Relaxed structures: TiVMoCo

In TiVMoCo, one Co atom in 8 was replaced by Al or Cu. All runs used one cell of 32 atoms, in which the atoms and the lattice relaxed.

Al substituting for Co in TiVMoCo (P4mm), 1 in 8, spin-polarized, relaxed in r2SCAN:
{"group": "I4mm", "cell": {"a": 8.668, "c": 11.973}, "sites": [["Al", "2a", 0, 0, 0.3727], ["Co", "2a", 0, 0, 0.8771], ["Co", "4b", 0, 0.5, 0.3774], ["Co", "8c", 0.2485, 0.2485, 0.3772], ["Mo", "2a", 0, 0, 0.1383], ["Mo", "2a", 0, 0, 0.634], ["Mo", "4b", 0, 0.5, 0.1363], ["Mo", "8c", 0.2497, 0.2497, 0.636], ["Ti", "8d", 0, 0.2489, 0.0004], ["Ti", "8d", 0, 0.2553, 0.5031], ["V", "8d", 0, 0.2482, 0.7559], ["V", "8d", 0, 0.2561, 0.2545]]}

Al substituting for Co in TiVMoCo (P4mm), 1 in 8, spin-polarized, relaxed in PBEsol:
{"group": "I4mm", "cell": {"a": 8.576, "c": 11.818}, "sites": [["Al", "2a", 0, 0, 0.3727], ["Co", "2a", 0, 0, 0.8777], ["Co", "4b", 0, 0.5, 0.3781], ["Co", "8c", 0.249, 0.249, 0.3782], ["Mo", "2a", 0, 0, 0.1387], ["Mo", "2a", 0, 0, 0.6329], ["Mo", "4b", 0, 0.5, 0.1359], ["Mo", "8c", 0.2497, 0.2497, 0.6357], ["Ti", "8d", 0, 0.2486, 0.9997], ["Ti", "8d", 0, 0.2565, 0.5025], ["V", "8d", 0, 0.2474, 0.756], ["V", "8d", 0, 0.2582, 0.2548]]}

Cu substituting for Co in TiVMoCo (P4mm), 1 in 8, relaxed in r2SCAN:
{"group": "I4mm", "cell": {"a": 8.599, "c": 11.908}, "sites": [["Co", "2a", 0, 0, 0.8779], ["Co", "4b", 0, 0.5, 0.3776], ["Co", "8c", 0.2448, 0.2448, 0.8776], ["Cu", "2a", 0, 0, 0.3765], ["Mo", "2a", 0, 0, 0.1394], ["Mo", "2a", 0, 0, 0.6345], ["Mo", "4b", 0, 0.5, 0.1357], ["Mo", "8c", 0.2498, 0.2498, 0.636], ["Ti", "8d", 0, 0.2493, 0.0007], ["Ti", "8d", 0, 0.2527, 0.4999], ["V", "8d", 0, 0.2484, 0.7556], ["V", "8d", 0, 0.2547, 0.2559]]}

Cu substituting for Co in TiVMoCo (P4mm), 1 in 8, relaxed in PBEsol:
{"group": "I4mm", "cell": {"a": 8.551, "c": 11.794}, "sites": [["Co", "2a", 0, 0, 0.8781], ["Co", "4b", 0, 0.5, 0.3778], ["Co", "8c", 0.2451, 0.2451, 0.878], ["Cu", "2a", 0, 0, 0.3766], ["Mo", "2a", 0, 0, 0.1395], ["Mo", "2a", 0, 0, 0.6337], ["Mo", "4b", 0, 0.5, 0.1353], ["Mo", "8c", 0.2498, 0.2498, 0.6357], ["Ti", "8d", 0, 0.2492, 0.0008], ["Ti", "8d", 0, 0.2531, 0.4999], ["V", "8d", 0, 0.2483, 0.7557], ["V", "8d", 0, 0.2554, 0.256]]}
